Computed properties of ScInTe2 (R-3m)

The starting structure is a calculated one, made by putting other elements into a structure from the Materials Project or the Crystallography Open Database and relaxing it with the learned potential PET-OMat.

The DFT code relaxed the cell in PBEsol, with the DFT code's soft PAW datasets, plane waves to 420 eV, Gaussian smearing of 0.1 eV. That geometry also served for the hybrid HSE06. A copy was also relaxed with the machine-learned potential PET-MAD-S 1.6 and r2SCAN.

Computing times, on virtual CPUs of a shared AMD EPYC server
Method | k-points | One run
PBEsol | 10×10×10 | 44 s on 1 CPU
r2SCAN | 10×10×10 | 37 s on 1 CPU
HSE06 | 10×10×10 | 84 s on 12 CPUs
PET-MAD-S 1.6 | n/a | under 1 s on 1 CPU
One run is the wall time to compute the 4-atom cell from scratch, at fixed geometry with those k-points, plus any analysis of its bands, orbitals and charges, which differs between methods.

HSE06 tends to make a metal's bands too wide and its moments too large, so a GGA is often nearer to measurement. The density of states is a broadened average over interpolated bands, and can be 20% or more from the value at the Fermi level itself.

The crystal is trigonal (R-3m). Its primitive cell in fractional coordinates:
a, b, c = 4.141, 4.141, 8.17 Å; α, β, γ = 104.68°, 75.32°, 120°
Sc 0 0 0
In 0.5 0.5 0.5
Te 0.2618 0.7382 0.2147
Te 0.7382 0.2618 0.7853

Property | Method and value
Formation energy (eV/atom) | PBEsol gives −0.839, PET-MAD-S 1.6 gives −1.021, r2SCAN gives −1.006
Volume per atom (Å³) | PBEsol gives 29.00, PET-MAD-S 1.6 gives 30.34, r2SCAN gives 30.84
Bulk modulus (GPa) | PBEsol gives 38, PET-MAD-S 1.6 gives 35, r2SCAN gives 34
Density of states at E_F (states/eV per atom) | PBEsol gives 0.23, HSE06 gives 0.15, r2SCAN gives 0.21
Shear modulus (GPa) | PBEsol gives 25, PET-MAD-S 1.6 gives 25, r2SCAN gives 23
Debye temperature from elasticity (K) | PBEsol gives 219, PET-MAD-S 1.6 gives 220, r2SCAN gives 213
Highest phonon at Γ (cm⁻¹) | PBEsol gives 242, PET-MAD-S 1.6 gives 226, r2SCAN gives 236

It has no band gap in PBEsol, and the states at the Fermi level are mainly Sc d. It has none in HSE06 either.

At 0 K, PBEsol finds no imaginary vibration at the zone centre.